Relaxed structures: Ge2SSe3

In Ge2SSe3, one Se atom in 12 (site 1 of 3) was replaced by P or Sb. All runs used one cell of 24 atoms, in which the atoms and the lattice relaxed.

P substituting for Se (site 1 of 3) in Ge2SSe3 (P3m1), 1 in 12, relaxed in PBE+D3(BJ):
{"group": "P3m1", "cell": {"a": 7.048, "c": 11.892}, "sites": [["Ge", "1b", "1/3", "2/3", 0.0052], ["Ge", "1b", "1/3", "2/3", 0.4915], ["Ge", "3d", 0.3234, 0.1617, 0.007], ["Ge", "3d", 0.3333, 0.1666, 0.4914], ["P", "1a", 0, 0, 0.1261], ["S", "1c", "2/3", "1/3", 0.3753], ["S", "3d", 0.1661, 0.3321, 0.3756], ["Se", "1a", 0, 0, 0.6205], ["Se", "1c", "2/3", "1/3", 0.8813], ["Se", "3d", 0.0025, 0.5012, 0.1356], ["Se", "3d", 0.1702, 0.3404, 0.8709], ["Se", "3d", 0.5006, 0.0012, 0.6196]]}

Sb substituting for Se (site 1 of 3) in Ge2SSe3 (P3m1), 1 in 12, relaxed in PBE+D3(BJ):
{"group": "P3m1", "cell": {"a": 7.199, "c": 11.746}, "sites": [["Ge", "1b", "1/3", "2/3", 0.0057], ["Ge", "1b", "1/3", "2/3", 0.5144], ["Ge", "3d", 0.3363, 0.1682, 0.4871], ["Ge", "3d", 0.3455, 0.1727, 0.9934], ["S", "1c", "2/3", "1/3", 0.3694], ["S", "3d", 0.1635, 0.327, 0.3611], ["Sb", "1a", 0, 0, 0.2324], ["Se", "1a", 0, 0, 0.6133], ["Se", "1c", "2/3", "1/3", 0.8662], ["Se", "3d", 0.1681, 0.3362, 0.8707], ["Se", "3d", 0.501, 0.0019, 0.1329], ["Se", "3d", 0.5051, 0.0102, 0.621]]}
